Computed properties of BePdF6 (R-3)

The starting structure is that of CaPdF6 (R-3), with Ca replaced by Be.

How was it computed?
PBE: plane-wave DFT (Quantum ESPRESSO), gave the structure
SevenNet-0: machine-learned potential, relaxed for itself

Computing times, on virtual CPUs of a shared server
Method | k-points | One run
PBE (Quantum ESPRESSO) | 7×7×7 | 92 s on 2 CPUs
SevenNet-0 | n/a | under 1 s on 1 CPU
One run is the wall time to compute the 8-atom cell from scratch, at fixed geometry with those k-points, plus any analysis of its bands, orbitals and charges, which differs between methods.

Where are the atoms?
The crystal is trigonal (R-3). Its primitive cell in fractional coordinates:
a, b, c = 5.084, 5.084, 5.084 Å; α, β, γ = 56.74°, 56.74°, 56.74°
Be 0.5 0.5 0.5
F 0.264 0.8658 0.606
F 0.606 0.264 0.8658
F 0.1342 0.394 0.736
F 0.394 0.736 0.1342
F 0.736 0.1342 0.394
F 0.8658 0.606 0.264
Pd 0 0 0

Be has 6 F at 1.77 Å; Pd has 6 F at 1.96 Å.

What is known of its stability?
At 0 K, PBE finds no imaginary vibration at the zone centre, though SevenNet-0 finds it unstable, with imaginary vibration at the zone centre (down to 150i cm⁻¹).

What does the calculation predict?
Property | Method and value
Band gap (eV) | PBE gives 1.44
Formation energy (eV/atom) | PBE gives −1.843, SevenNet-0 gives −1.836
Volume per atom (Å³) | PBE gives 10.74, SevenNet-0 gives 11.04
Bulk modulus (GPa) | PBE gives 56, SevenNet-0 gives 51
Harmonic-mean hole mass (m_e) | PBE gives 3.17
Shear modulus (GPa) | PBE gives 41, SevenNet-0 gives 30
Debye temperature from elasticity (K) | PBE gives 456, SevenNet-0 gives 391
Highest TO phonon at Γ (cm⁻¹) | PBE gives 571, SevenNet-0 gives 547

In PBE the gap is nearly direct; the valence edge is mainly F p and Pd d; the conduction edge is mainly Pd d and F p.